Relaxed structures: Cd3PAs

In Cd3PAs, every As atom was replaced by Sb or Bi. Each began in the structure of Cd3PAs, and the atoms and the lattice relaxed within its symmetry.

Cd3PSb (Cmme), unstable to distortion according to a learned potential, relaxed in PBE (Quantum ESPRESSO):
{"group": "Cmme", "cell": {"a": 8.191, "b": 9.9, "c": 6.785}, "sites": [["Cd", "4g", 0, 0.25, 0.3505], ["Cd", "8l", 0.25, 0, 0.2435], ["P", "4d", 0, 0, 0.5], ["Sb", "4e", 0.25, 0.25, 0]]}

Cd3PBi (Cmme), unstable to distortion according to a learned potential, relaxed in PBE (Quantum ESPRESSO):
{"group": "Cmme", "cell": {"a": 7.859, "b": 10.762, "c": 6.498}, "sites": [["Bi", "4e", 0.25, 0.25, 0], ["Cd", "4g", 0, 0.25, 0.4154], ["Cd", "8l", 0.25, 0, 0.2279], ["P", "4d", 0, 0, 0.5]]}

Cd3PSb (Cmme), held on the lattice of Cd3PAs, relaxed in PBE (Quantum ESPRESSO):
{"group": "Cmme", "cell": {"a": 8.773, "b": 9.19, "c": 6.404}, "sites": [["Cd", "4g", 0, 0.25, 0.3087], ["Cd", "8l", 0.25, 0, 0.2594], ["P", "4d", 0, 0, 0.5], ["Sb", "4e", 0.25, 0.25, 0]]}
